Computed properties of TiIrPtNi (Pmmm)

The starting structure is a calculated one from the Alexandria database (agm005213815).

The geometry is from r2SCAN (our DFT code, 500 eV cutoff) under symmetry constraints. Values from the hybrid HSE06 (our DFT code), PBEsol (our DFT code) and the machine-learned potential MACE-MPA-0 follow a separate relaxation.

Computing times, on virtual CPUs of a shared AMD EPYC server
Method | k-points | One run
r2SCAN (our DFT code) | 10×9×9 | 42 s on 1 CPU
r2SCAN (VASP) | 10×9×9 | not given
PBEsol (our DFT code) | 10×9×9 | 27 s on 1 CPU
r2SCAN+SOC (VASP) | 10×9×9 | not given
r2SCAN+rVV10 (our DFT code) | 10×9×9 | 29 s on 1 CPU
rMS-RPBEl (VASP) | 10×9×9 | not given
HSE06 (our DFT code) | 8×7×7 | 48 s on 2 CPUs
MACE-MPA-0 | n/a | under 1 s on 1 CPU
PBEsol+DMFT (w2dynamics) | 14×12×12 | not given
One run is the wall time to compute the 4-atom cell from scratch, at fixed geometry with those k-points, plus any analysis of its bands, orbitals and charges, which differs between methods. DMFT's k-points and times are for primitive cells, which can have fewer atoms, and one run covers its bands and all the iterations of its loop.

The properties listed below are for a state with no moment on Ni. The Fermi velocity is from interpolated bands, which at times puts it 10 to 20% too low. HSE06 tends to make a metal's bands too wide and its moments too large, so a GGA is often nearer to measurement. The density of states is a broadened average over interpolated bands, and can be 20% or more from the value at the Fermi level itself.

The crystal is orthorhombic (Pmmm). Its primitive cell in POSCAR format:
TiIrPtNi
1.0
3.6571 0 0
0 3.8118 0
0 0 3.91
Ti Ni Ir Pt
1 1 1 1
Direct
0 0 0
0 0.5 0.5
0.5 0.5 0
0.5 0 0.5

Property | r2SCAN | HSE06 | PBEsol | MACE-MPA-0
Formation energy (eV/atom) | −0.748 | −0.776 | −0.721 | −0.716
Volume per atom (Å³) | 13.63 | 13.50 | 13.43 | 14.00
Bulk modulus (GPa) | n/a | 268 | 268 | 254
Density of states at E_F (states/eV per atom) | 0.76 | 0.54 | 0.77 | n/a
Shear modulus (GPa) | n/a | 136 | 140 | 137
Debye temperature from elasticity (K) | n/a | 416 | 423 | 421
Highest phonon at Γ (cm⁻¹) | n/a | 242 | 234 | 229
Mean Fermi velocity (10⁵ m/s) | 2.8 | 3.7 | 2.8 | n/a

It has no band gap in r2SCAN, and the states at the Fermi level are mainly Ni d and Ir d. It has none in HSE06 either. Dynamical mean-field theory (PBEsol+DMFT in w2dynamics; U = 8.5 eV and J = 0.93 eV on Ni d; U = 3.7 eV and J = 0.57 eV on Ti d) describes the paramagnet at 600 K. Such results depend on U and J. The paramagnet is a Fermi liquid. It has a mass enhancement of 1.3 and no large unscreened d moment.

At 0 K, PBEsol finds no imaginary vibration at the zone centre.